Trigonal Na3Mn2Ag2O6 from first principles

The starting structure is that of Ag5Pb2O6 (P-31m), with Pb replaced by Mn, and the Ag on one of its sites replaced by Na.

VASP relaxed the atoms and the lattice in PBE+U, with PBE PAW potentials (O, Na_pv, Mn_pv, Ag), a 520 eV cutoff, Gaussian smearing of 0.05 eV, U = 3.9 eV on Mn d and 5×5×2 k-points along the computed cell's own vectors. r2SCAN was run once at that geometry, with no U, from the same starting spins. The spins are collinear and spin–orbit coupling is left out, so no moment has an orbital part. An atom's moment is the part within a sphere round it, so the atoms' moments needn't add up to the cell's. In a test, such moments on V to Ni lay typically 0.2 to 0.4 μB from measured ordered moments. In a test, a search of spin orders like the one below ended with antiparallel spins for three in four known antiferromagnets, and with parallel ones for seven in eight ferromagnets.

Computing times, on virtual CPUs of a shared Intel Xeon server
Method | k-points | Work | Runs | Total CPU time
PBE+U (VASP) | 5×5×2 | 1 cell of 26 atoms, relaxed | 10 | 3.3 h
r2SCAN (VASP) | 5×5×2 | 1 cell of 26 atoms, fixed geometry | 1 | 65 min
A total includes any relaxation, mostly from another method's geometry, and further runs for band edges, spin states, other properties or references, whose cells and meshes can differ.

A machine-learned potential finds that the relaxed structure, once disturbed, distorts and gains about 172 meV per atom or more. In a metal, r2SCAN tends to overstate moments. The PBE+U formation energy is against the pure elements, each relaxed by the same method but with no U on Mn. It includes the fitted corrections of Wang et al. (2021) that the Materials Project uses: −0.687 eV for each O and −1.668 eV for each Mn. In a test on known compounds, such values lay typically 0.05 eV per atom from measured enthalpies, and over 0.18 in one case of ten. It doesn't show whether the crystal is stable against other compounds.

The crystal is trigonal (P-31m). Its 26-atom cell in POSCAR format:
Na3Mn2Ag2O6
1.0
5.6117 0 0
-2.8058 4.8598 0
0 0 12.5509
O Na Mn Ag
12 6 4 4
Direct
0.6114 0.6114 0.1639
0.3886 0.3886 0.3361
0 0.6114 0.3361
0.6114 0 0.3361
0 0.3886 0.1639
0.3886 0 0.1639
0.6114 0.6114 0.6639
0.3886 0.3886 0.8361
0 0.6114 0.8361
0.6114 0 0.8361
0 0.3886 0.6639
0.3886 0 0.6639
0 0.5 0
0.5 0 0
0.5 0.5 0
0 0.5 0.5
0.5 0 0.5
0.5 0.5 0.5
0.6667 0.3333 0.25
0.3333 0.6667 0.25
0.6667 0.3333 0.75
0.3333 0.6667 0.75
0 0 0.1309
0 0 0.3691
0 0 0.6309
0 0 0.8691

Spin moments in μB, in the same order of atoms:
PBE+U: −0.14 −0.14 −0.14 −0.14 −0.14 −0.14 0.14 0.14 0.14 0.14 0.14 0.14 0.00 0.00 0.00 0.00 0.00 0.00 3.79 3.79 −3.79 −3.79 −0.03 −0.03 0.03 0.03
r2SCAN: −0.07 −0.07 −0.07 −0.07 −0.07 −0.07 0.07 0.07 0.07 0.07 0.07 0.07 0.00 0.00 0.00 0.00 0.00 0.00 3.48 3.48 −3.48 −3.48 0.00 0.00 0.00 0.00

Property | Method and value
Net spin moment of the 26-atom cell | PBE+U gives 0.00 μB, r2SCAN gives 0.00 μB
Formation energy | PBE+U gives −1.257 eV/atom
Volume | PBE+U gives 13.16 Å³ per atom

In PBE+U the state given has antiparallel spins that cancel, and no gap or one of under 0.1 eV. Its spins started with sizes of 5 μB on Mn. The cell was doubled to hold this order. The crystal was first relaxed from a start with parallel spins, and two other patterns of signs were then tried at that geometry. The lower lay 7 meV per atom of Mn below the first state, so it was relaxed in its turn and is the one given. The first had parallel spins, with a net moment of 13.96 μB for this cell. So small a difference leaves the true order open. The relaxation kept the symmetry of the atoms and their starting spins. Any distortions of under 0.02 Å were then averaged out.